Computed properties of AgZn2AlSe4 (I-42m)

AgZn2AlSe4 was derived from AgHg2AlSe4 (I-42m) by replacing Hg by Zn.

Structure relaxed by r2SCAN in our DFT code. Also run on that structure: the hybrid HSE06 (our DFT code). Relaxed separately: PBEsol (our DFT code).

Computing times, on virtual CPUs of a shared AMD EPYC server
Method | k-points | One run
r2SCAN (our DFT code) | 6×6×6 | 74 s on 1 CPU
PBEsol (our DFT code) | 6×6×6 | 48 s on 1 CPU
mBJ (VASP) | 6×6×6 | not given
HSE06 (our DFT code) | 3×3×3 | 71 s on 1 CPU
DD-r2SCANH+SOC (our DFT code) | 3×3×3 | 2.6 min on 4 CPUs
One run is the wall time to compute the 8-atom cell from scratch, at fixed geometry with those k-points, plus any analysis of its bands, orbitals and charges, which differs between methods. One run of DD-r2SCANH+SOC (our DFT code) leaves out the run for its permittivity.

For the thermal conductivity, force constants were fitted to randomly displaced supercells, with k-meshes of their own, for the phonons' Boltzmann equation with three-phonon, four-phonon and isotope scattering. The crystal is perfect, ordered and at its 0 K volume, and conduction and scattering by electrons are left out. With r2SCAN or PBEsol, half of about 90 measured crystals came within a fifth and nine in ten within a factor of 2, not counting the softest and most anharmonic, for which no value is given. A learned potential lacks long-range dipole forces, and is typically 10 to 25% from DFT.

Band gap (eV): r2SCAN gives 1.66, HSE06 gives 2.22, PBEsol gives 1.04
Formation energy (eV/atom): r2SCAN gives −0.784, PBEsol gives −0.614
Volume per atom (Å³): r2SCAN gives 23.66, PBEsol gives 23.20
Mean lattice thermal conductivity at 300 K (W/(m K)): r2SCAN gives 3.38
Mean static permittivity: r2SCAN gives 9.2
Bulk modulus (GPa): PBEsol gives 64

In r2SCAN the gap is direct; the valence edge is mainly Se p; the conduction edge is mainly Zn s and Se s.

At 0 K, r2SCAN finds no imaginary vibration at the zone centre.

The crystal is tetragonal, I-42m (No. 121), with a = 5.812 Å, c = 11.208 Å. Its sites are Al 2b (0, 0, 1/2); Se 8i (0.267, 0.267, 0.1286); Ag 2a (0, 0, 0); Zn 4d (0, 1/2, 1/4). Al has 4 Se at 2.40 Å; Zn has 4 Se at 2.47 Å; Ag has 4 Se at 2.63 Å.